Relaxed structures: In4PAs3

The amount of Pb in In4PAs3 was varied, by putting it in place of one In atom (next to 2 As and 2 P) in cells of 32, 16 and 8 atoms. In each cell the atoms and the lattice relaxed.

In4PAs3 (Amm2), relaxed in PBE+D3(BJ) (GPAW):
{"group": "Amm2", "cell": {"a": 4.278, "b": 8.561, "c": 12.088}, "sites": [["As", "2b", 0.5, 0, 0.9994], ["As", "4d", 0, 0.2491, 0.75], ["In", "2a", 0, 0, 0.1254], ["In", "2a", 0, 0, 0.6204], ["In", "4e", 0.5, 0.2449, 0.3772], ["P", "2b", 0.5, 0, 0.5003]]}

In4PAs3 (Amm2), relaxed in revPBE+D3(BJ) (CP2K):
{"group": "Amm2", "cell": {"a": 4.275, "b": 8.555, "c": 12.078}, "sites": [["As", "2b", 0.5, 0, 0.9989], ["As", "4d", 0, 0.2494, 0.75], ["In", "2a", 0, 0, 0.1249], ["In", "2a", 0, 0, 0.6209], ["In", "4e", 0.5, 0.2444, 0.3773], ["P", "2b", 0.5, 0, 0.5008]]}

Pb substituting for In (next to 2 As and 2 P) in In4PAs3 (Amm2), 6.25% Pb, relaxed in PBEsol (VASP):
{"group": "Imm2", "cell": {"a": 8.584, "b": 17.163, "c": 12.125}, "sites": [["As", "4c", 0.2359, 0.5, 0.7436], ["As", "4c", 0.2498, 0.5, 0.2504], ["As", "4d", 0, 0.1249, 0.0007], ["As", "4d", 0, 0.3741, 0.0024], ["As", "8e", 0.2495, 0.2487, 0.2508], ["In", "2a", 0, 0, 0.8751], ["In", "2b", 0, 0.5, 0.3784], ["In", "2b", 0, 0.5, 0.88], ["In", "4d", 0, 0.2498, 0.3786], ["In", "4d", 0, 0.25, 0.8751], ["In", "8e", 0.2423, 0.3738, 0.6199], ["In", "8e", 0.2463, 0.1258, 0.6258], ["P", "4d", 0, 0.1296, 0.5058], ["P", "4d", 0, 0.3746, 0.4959], ["Pb", "2a", 0, 0, 0.3756]]}

Pb substituting for In (next to 2 As and 2 P) in In4PAs3 (Amm2), 6.25% Pb, relaxed in revPBE+D3(BJ) (CP2K):
{"group": "Imm2", "cell": {"a": 8.587, "b": 17.172, "c": 12.13}, "sites": [["As", "4c", 0.2367, 0.5, 0.2557], ["As", "4c", 0.2497, 0.5, 0.7497], ["As", "4d", 0, 0.1249, 0.9989], ["As", "4d", 0, 0.3739, 0.9973], ["As", "8e", 0.2495, 0.2487, 0.7493], ["In", "2a", 0, 0, 0.1248], ["In", "2b", 0, 0.5, 0.1195], ["In", "2b", 0, 0.5, 0.6216], ["In", "4d", 0, 0.2496, 0.6213], ["In", "4d", 0, 0.2499, 0.1248], ["In", "8e", 0.242, 0.3738, 0.38], ["In", "8e", 0.2458, 0.1258, 0.3744], ["P", "4d", 0, 0.129, 0.4951], ["P", "4d", 0, 0.3746, 0.5043], ["Pb", "2a", 0, 0, 0.625]]}

Pb substituting for In (next to 2 As and 2 P) in In4PAs3 (Amm2), 12.5% Pb, relaxed in PBEsol (VASP):
16
Lattice="4.3264 -4.294 6.0923 -4.3264 4.294 6.0923 -4.3264 -4.294 -6.0923" pbc="T T T"
In -2.169 -6.408 -1.499
In -2.169 -2.18 -1.499
P -2.071 -4.294 -0.054
As -6.495 0 0.005
As -2.158 0 0.005
In 0 -4.294 1.471
In -4.326 0 1.511
In 0 0 1.533
As 0 -6.433 3.053
As 0 -2.155 3.053
As -4.326 -2.086 3.103
As -4.326 2.086 3.103
In -2.157 -2.114 4.593
In -2.157 2.114 4.593
P -2.256 0 6.039
Pb 0 0 7.543

Pb substituting for In (next to 2 As and 2 P) in In4PAs3 (Amm2), 12.5% Pb, relaxed in revPBE+D3(BJ) (CP2K):
16
Lattice="4.3257 -4.2956 6.0923 -4.3257 4.2956 6.0923 -4.3257 -4.2956 -6.0923" pbc="T T T"
In -2.169 -6.407 -1.498
In -2.169 -2.184 -1.498
P -2.08 -4.296 -0.046
As -6.495 0 0.002
As -2.156 0 0.002
In 0 -4.296 1.467
In -4.326 0 1.508
In 0 0 1.533
As 0 -6.433 3.052
As 0 -2.158 3.052
As -4.326 -2.092 3.097
As -4.326 2.092 3.097
In -2.157 -2.111 4.594
In -2.157 2.111 4.594
P -2.246 0 6.046
Pb 0 0 7.552

Pb substituting for In (next to 2 As and 2 P) in In4PAs3 (Amm2), 25% Pb, relaxed in PBEsol (VASP):
8
Lattice="4.3364 0 0 0 4.3588 6.156 0 -4.3588 6.156" pbc="T T T"
In 0 0 1.519
As 0 -2.086 3.132
As 0 2.086 3.132
In 2.168 -2.136 4.646
In 2.168 2.136 4.646
P 2.168 0 6.054
Pb 0 0 7.672
As 2.168 0 12.291

Pb substituting for In (next to 2 As and 2 P) in In4PAs3 (Amm2), 25% Pb, relaxed in PBE+D3(BJ) (GPAW):
8
Lattice="4.3487 0 0 0 4.3632 6.1674 0 -4.3632 6.1674" pbc="T T T"
In 0 0 1.521
As 0 -2.089 3.139
As 0 2.089 3.139
In 2.174 -2.136 4.655
In 2.174 2.136 4.655
P 2.174 0 6.067
Pb 0 0 7.683
As 2.174 0 12.314

Pb substituting for In (next to 2 As and 2 P) in In4PAs3 (Amm2), 25% Pb, relaxed in revPBE+D3(BJ) (CP2K):
8
Lattice="4.3431 0 0 0 4.3482 6.1488 0 -4.3482 6.1488" pbc="T T T"
In 0 0 1.518
As 0 -2.095 3.124
As 0 2.095 3.124
In 2.172 -2.131 4.641
In 2.172 2.131 4.641
P 2.172 0 6.058
Pb 0 0 7.655
As 2.172 0 12.28
